Computed properties of LaY2In (P4/mmm)

The starting structure is a calculated one from the Alexandria database (agm003179949).

Our DFT code relaxed the cell in r2SCAN, with our DFT code's soft PAW datasets, plane waves to 500 eV, Gaussian smearing of 0.1 eV. A copy was also relaxed with PBEsol (our DFT code).

Computing times, on virtual CPUs of a shared AMD EPYC server
Method | k-points | One run
r2SCAN (our DFT code) | 11×11×5 | 29 s on 1 CPU
r2SCAN (VASP) | 11×11×5 | not given
PBEsol (our DFT code) | 11×11×5 | 26 s on 1 CPU
r2SCAN+D3(BJ)-ATM (our DFT code) | 11×11×5 | 22 s on 1 CPU
TASK (VASP) | 11×11×5 | not given
HSE06 (our DFT code) | 9×9×4 | 28 s on 4 CPUs
One run is the wall time to compute the 4-atom cell from scratch, at fixed geometry with those k-points, plus any analysis of its bands, orbitals and charges, which differs between methods.

The plasma energy is the unscreened one, from the bands' slopes on the Fermi surface, which was sampled on a fine grid of its own, and not on the k-mesh. It is not the plasmon's energy, which is shifted by transitions between bands. Among metals that have been measured, Drude fits to optical data mostly come within 10% of such values for simple and noble metals. They are up to about 40% lower for transition metals and their compounds, and lower still for strongly correlated ones. The mean over directions is a root mean square. The product ρλ of resistivity and mean free path follows from the Fermi surface alone, which was sampled on a fine grid of its own, and not on the k-mesh. It assumes one mean free path λ for all electrons, and gives neither ρ nor λ by itself. The smaller it is, the less resistivity a thin film's or wire's surfaces add. As a guide to real films it is rough: among metals that have been measured, fits to resistivity against thickness match it for some, and are larger for most, at times tenfold. The mean over directions is a harmonic one.

Tetragonal, P4/mmm (No. 123), with a = 3.660 Å, c = 9.272 Å
Y 2h (1/2, 1/2, 0.286)
In 1b (0, 0, 1/2)
La 1a (0, 0, 0)

Formation energy (eV/atom): r2SCAN gives −0.323, PBEsol gives −0.285
Volume per atom (Å³): r2SCAN gives 31.06, PBEsol gives 29.09
Drude plasma energy (mean over directions), in eV: r2SCAN gives 3.54, PBEsol gives 3.56
Resistivity times mean free path, ρλ (mean over directions), in 10⁻¹⁶ Ω m²: r2SCAN gives 15.6, PBEsol gives 14.9

It has no band gap in r2SCAN, and the states at the Fermi level are mainly Y d and La d. It has none in HSE06 either.

At 0 K, PBEsol finds an imaginary vibration in a supercell of 128 atoms, which may only come from too few k-points.